Relaxed structures: CuO

Films of CuO with (101) faces were cut to different thicknesses. Each has the bulk's composition, and bare surfaces. The in-plane lattice was held at the bulk's, and all atoms relaxed.

CuO (P42/mmc), relaxed in PBEsol (GPAW):
{"group": "P4_2/mmc", "cell": {"a": 2.905, "c": 5.125}, "sites": [["Cu", "2c", 0, 0.5, 0], ["O", "2f", 0.5, 0.5, 0.25]]}

The (101) surface of CuO (P42/mmc), 5.0 Å film, relaxed in PBEsol (GPAW):
8
Lattice="5.8913 0 0 0 2.9052 0 0 0 16.7729" pbc="T T F"
O 0.437 1.453 6.617
Cu 1.577 0 6.995
Cu 4.63 1.453 7.28
O 2.771 1.453 7.376
O 4.718 1.453 9.396
Cu 2.859 1.453 9.493
Cu 0.021 0 9.777
O 1.161 1.453 10.156

The (101) surface of CuO (P42/mmc), 7.5 Å film, relaxed in PBEsol (GPAW):
12
Lattice="5.8913 0 0 0 2.9052 0 0 0 19.2882" pbc="T T F"
O 0.464 1.453 6.59
Cu 1.571 0 7.089
Cu 4.613 1.453 7.152
O 2.771 1.453 7.616
O 4.835 1.453 9.187
Cu 0.083 0 9.644
Cu 3.029 1.453 9.644
O 1.222 1.453 10.102
O 3.286 1.453 11.672
Cu 1.444 1.453 12.136
Cu 4.486 0 12.199
O 5.594 1.453 12.698

The (101) surface of CuO (P42/mmc), 10.1 Å film, relaxed in PBEsol (GPAW):
16
Lattice="5.8913 0 0 0 2.9052 0 0 0 21.8035" pbc="T T F"
O 0.452 1.453 6.574
Cu 1.549 0 7.089
Cu 4.602 1.453 7.148
O 2.756 1.453 7.616
O 4.895 1.453 9.165
Cu 3.049 1.453 9.589
Cu 0.111 0 9.723
O 1.258 1.453 10.262
O 3.368 1.453 11.541
Cu 4.515 0 12.08
Cu 1.577 1.453 12.215
O 5.622 1.453 12.638
O 1.87 1.453 14.187
Cu 3.077 0 14.714
Cu 0.024 1.453 14.656
O 4.174 1.453 15.229
